Relaxed structures: SnSiGe2

In SnSiGe2, one Si atom in 6 (site 1 of 3) was replaced by Al or Co. All runs used one cell of 24 atoms, in which the atoms and the lattice relaxed.

SnSiGe2 (Pm), relaxed in PBE:
{"group": "Pm", "cell": {"a": 7.241, "b": 4.177, "c": 10.244, "beta": 90.16}, "sites": [["Ge", "1a", 0.3364, 0, 0.6027], ["Ge", "1a", 0.9955, 0, 0.231], ["Ge", "1b", 0.1692, 0.5, 0.1582], ["Ge", "1b", 0.1844, 0.5, 0.916], ["Ge", "1b", 0.5022, 0.5, 0.2378], ["Ge", "1b", 0.8337, 0.5, 0.5861], ["Si", "1a", 0.3391, 0, 0.8415], ["Si", "1a", 0.6472, 0, 0.9286], ["Si", "1a", 0.6613, 0, 0.1611], ["Sn", "1a", 0.0051, 0, 0.4946], ["Sn", "1b", 0.4977, 0.5, 0.4987], ["Sn", "1b", 0.828, 0.5, 0.8438]]}

Al substituting for Si (site 1 of 3) in SnSiGe2 (Pm), 1 in 6, relaxed in PBE:
24
Lattice="0 -8.3572 0 -7.2428 -4.1786 0.0036 0.0052 -4.1786 -10.3022" pbc="T T T"
Si -4.686 -8.357 -9.59
Si -4.664 -12.536 -9.497
Ge -1.323 -10.445 -9.466
Ge -1.323 -6.27 -9.466
Sn -5.989 -14.625 -8.678
Si -2.435 -12.536 -8.673
Sn -5.989 -10.447 -8.678
Si -2.454 -8.357 -8.685
Ge -2.447 -8.357 -6.222
Ge -2.395 -4.179 -6.245
Ge -6.036 -10.425 -6.035
Ge -6.036 -6.29 -6.035
Sn -3.585 -10.475 -5.114
Sn -0.037 -8.357 -5.083
Sn -3.585 -6.239 -5.114
Sn -0.051 -4.179 -5.02
Ge -7.22 -12.536 -2.367
Ge -3.648 -10.461 -2.448
Ge -3.648 -6.254 -2.448
Ge -7.224 -8.357 -2.342
Al -4.793 -8.357 -1.656
Ge -1.255 -6.24 -1.666
Si -4.766 -4.179 -1.692
Ge -1.255 -2.117 -1.666

Co substituting for Si (site 1 of 3) in SnSiGe2 (Pm), 1 in 6, relaxed in PBE:
24
Lattice="0 -8.3066 0 -7.1967 -4.1533 -0.0102 -0.0142 -4.1533 -10.1869" pbc="T T T"
Si -4.61 -12.46 -9.74
Si -4.67 -8.307 -9.461
Ge -1.322 -10.382 -9.344
Ge -1.322 -6.231 -9.344
Sn -5.936 -14.483 -8.66
Sn -5.936 -10.437 -8.66
Si -2.463 -12.46 -8.618
Si -2.445 -8.307 -8.576
Ge -2.466 -4.153 -6.155
Ge -2.445 -8.307 -6.136
Ge -6 -10.394 -6.019
Ge -6 -6.219 -6.019
Sn -3.605 -10.373 -4.987
Sn -0.05 -8.307 -4.99
Sn -3.605 -6.24 -4.987
Sn -0.051 -4.153 -5.014
Ge -7.18 -12.46 -2.308
Ge -3.699 -10.295 -2.29
Ge -7.036 -8.307 -2.296
Ge -3.699 -6.319 -2.29
Co -4.769 -8.307 -1.741
Ge -1.236 -6.199 -1.637
Si -4.762 -4.153 -1.639
Ge -1.236 -2.108 -1.637
